Computed properties of ZnAu2GeS2Se2 (C2)

This crystal was built from CaAu2GeS2Se2 (C2) by replacing Ca by Zn.

How was it computed?
Structure relaxed by r2SCAN in our DFT code. Also run on that structure: the hybrid HSE06 (VASP) and PBEsol+SOC (GPAW). Relaxed separately: PBEsol (our DFT code).

Computing times, on virtual CPUs of a shared AMD EPYC server
Method | k-points | One run
r2SCAN (our DFT code) | 4×4×5 | 88 s on 1 CPU
PBEsol (our DFT code) | 4×4×5 | 47 s on 1 CPU
PBEsol+SOC (GPAW) | 4×4×5 | not given
r2SCAN+D3(BJ) (VASP) | 4×4×5 | not given
rMGGAC (VASP) | 4×4×5 | not given
HSE12 (our DFT code) | 3×3×3 | 85 s on 1 CPU
HSE06 (VASP) | 3×3×3 | not given
One run is the wall time to compute the 8-atom cell from scratch, at fixed geometry with those k-points, plus any analysis of its bands, orbitals and charges, which differs between methods.

The formation energy's elemental references include the S8 molecule.

What does the calculation predict?
Band gap (eV): r2SCAN gives 0.86, HSE06 gives 1.46, PBEsol gives 0.20, PBEsol+SOC gives 0.46
Formation energy (eV/atom): r2SCAN gives −0.390, PBEsol gives −0.285
Volume per atom (Å³): r2SCAN gives 24.10, PBEsol gives 22.59
Bulk modulus (GPa): PBEsol gives 23
Harmonic-mean electron mass (m_e): r2SCAN gives 0.338
Harmonic-mean hole mass (m_e): r2SCAN gives 0.32
Shear modulus (GPa): PBEsol gives 13
Debye temperature from elasticity (K): PBEsol gives 159

In r2SCAN the gap is direct; the valence edge is mainly Au d and Au s; the conduction edge is mainly Ge s, Se p and S p. The machine-learned potential MACE-MPA-0 has no result, as it relaxes the crystal to another structure.

What is known of its stability?
At 0 K, r2SCAN finds no imaginary vibration at the zone centre.

Where are the atoms?
Monoclinic, C2 (No. 5), with a = 11.525 Å, b = 6.215 Å, c = 6.538 Å, β = 124.6°
S 4c (0.3747, 0.756, 0.069)
Zn 2a (0, 0.997, 0)
Ge 2a (0, 0.488, 0)
Se 4c (0.1444, 0.732, 0.335)
Au 2b (0, 0.742, 1/2), 2b (0, 0.251, 1/2)

Zn has 2 S at 2.37 and 2 Se at 2.48 Å; Ge has 2 S at 2.26 and 2 Se at 2.39 Å.